Relaxed structures: BSF

In BSF, every S atom was replaced by Se or Te. Each began in the structure of BSF, and the atoms and the lattice relaxed within its symmetry.

BSF (Amm2), relaxed in PBEsol+D3(BJ) (GPAW):
{"group": "Amm2", "cell": {"a": 2.964, "b": 6.273, "c": 5.378}, "sites": [["B", "2a", 0, 0, 0.0011], ["F", "2a", 0, 0, 0.7554], ["S", "2b", 0.5, 0, 0.1972]]}

BSeF (Amm2), relaxed in PBEsol+D3(BJ) (GPAW):
{"group": "Amm2", "cell": {"a": 3.165, "b": 6.462, "c": 5.454}, "sites": [["B", "2a", 0, 0, 0.9949], ["F", "2a", 0, 0, 0.753], ["Se", "2b", 0.5, 0, 0.2059]]}

BTeF (Amm2), relaxed in rVV10 (our DFT code):
{"group": "Amm2", "cell": {"a": 3.573, "b": 6.976, "c": 5.69}, "sites": [["B", "2a", 0, 0, 0.9871], ["F", "2a", 0, 0, 0.7535], ["Te", "2b", 0.5, 0, 0.2132]]}

BTeF (Amm2), relaxed in r2SCAN+D3(BJ) (our DFT code):
{"group": "Amm2", "cell": {"a": 3.539, "b": 7.04, "c": 5.803}, "sites": [["B", "2a", 0, 0, 0.9868], ["F", "2a", 0, 0, 0.7607], ["Te", "2b", 0.5, 0, 0.2063]]}

BTeF (Amm2), relaxed in PBEsol+D3(BJ) (GPAW) (doubtful: it relaxed to a cell whose proportions differ from the given one's by over 8%):
{"group": "Amm2", "cell": {"a": 3.504, "b": 6.719, "c": 5.625}, "sites": [["B", "2a", 0, 0, 0.9872], ["F", "2a", 0, 0, 0.7524], ["Te", "2b", 0.5, 0, 0.2143]]}

BSeF (Amm2), held on the lattice of BSF, relaxed in HSE06+D3 (VASP) (doubtful: two programs disagree under rVV10):
{"group": "Amm2", "cell": {"a": 2.966, "b": 6.668, "c": 5.568}, "sites": [["B", "2a", 0, 0, 0.9922], ["F", "2a", 0, 0, 0.7559], ["Se", "2b", 0.5, 0, 0.2057]]}

BSeF (Amm2), held on the lattice of BSF, relaxed in rVV10 (our DFT code) (doubtful: two programs disagree under rVV10):
{"group": "Amm2", "cell": {"a": 2.992, "b": 6.358, "c": 5.411}, "sites": [["B", "2a", 0, 0, 0.9923], ["F", "2a", 0, 0, 0.7465], ["Se", "2b", 0.5, 0, 0.215]]}

BSeF (Amm2), held on the lattice of BSF, relaxed in r2SCAN+D3(BJ) (our DFT code) (doubtful: two programs disagree under rVV10):
{"group": "Amm2", "cell": {"a": 2.974, "b": 6.372, "c": 5.461}, "sites": [["B", "2a", 0, 0, 0.9922], ["F", "2a", 0, 0, 0.7518], ["Se", "2b", 0.5, 0, 0.2099]]}

BSeF (Amm2), held on the lattice of BSF, relaxed in PBEsol+D3(BJ) (GPAW):
{"group": "Amm2", "cell": {"a": 2.964, "b": 6.273, "c": 5.377}, "sites": [["B", "2a", 0, 0, 0.9921], ["F", "2a", 0, 0, 0.7465], ["Se", "2b", 0.5, 0, 0.2151]]}
